Relaxed structures: CaLa2HfZn4

A uniaxial stress strained CaLa2HfZn4 along [0001]. Positive strain is tensile. Indices refer to the conventional cell of the ordered crystal (R-3m). On the cubic axes of the simpler crystal in which Ca and Hf aren't told apart, [0001] is of the type <111>. The atoms and the rest of the lattice relaxed, so that the only stress is the imposed one.

CaLa2HfZn4 (R-3m), -1% uniaxial strain along [0001], relaxed in PBEsol (VASP):
{"group": "R-3m", "cell": {"a": 5.04, "c": 24.538}, "sites": [["Ca", "3a", 0, 0, 0], ["Hf", "3b", 0, 0, 0.5], ["La", "6c", 0, 0, 0.2504], ["Zn", "6c", 0, 0, 0.1288], ["Zn", "6c", 0, 0, 0.384]]}

CaLa2HfZn4 (R-3m), +1% uniaxial strain along [0001], relaxed in PBEsol (VASP):
{"group": "R-3m", "cell": {"a": 5.016, "c": 25.034}, "sites": [["Ca", "3a", 0, 0, 0], ["Hf", "3b", 0, 0, 0.5], ["La", "6c", 0, 0, 0.2504], ["Zn", "6c", 0, 0, 0.1296], ["Zn", "6c", 0, 0, 0.385]]}

CaLa2HfZn4 (R-3m), +2% uniaxial strain along [0001], relaxed in PBEsol (VASP):
{"group": "R-3m", "cell": {"a": 5.004, "c": 25.282}, "sites": [["Ca", "3a", 0, 0, 0], ["Hf", "3b", 0, 0, 0.5], ["La", "6c", 0, 0, 0.2504], ["Zn", "6c", 0, 0, 0.1299], ["Zn", "6c", 0, 0, 0.3856]]}

CaLa2HfZn4 (R-3m), +2% uniaxial strain along [0001], other dimensions held, relaxed in PBEsol (VASP):
{"group": "R-3m", "cell": {"a": 5.028, "c": 25.282}, "sites": [["Ca", "3a", 0, 0, 0], ["Hf", "3b", 0, 0, 0.5], ["La", "6c", 0, 0, 0.2502], ["Zn", "6c", 0, 0, 0.1298], ["Zn", "6c", 0, 0, 0.3858]]}
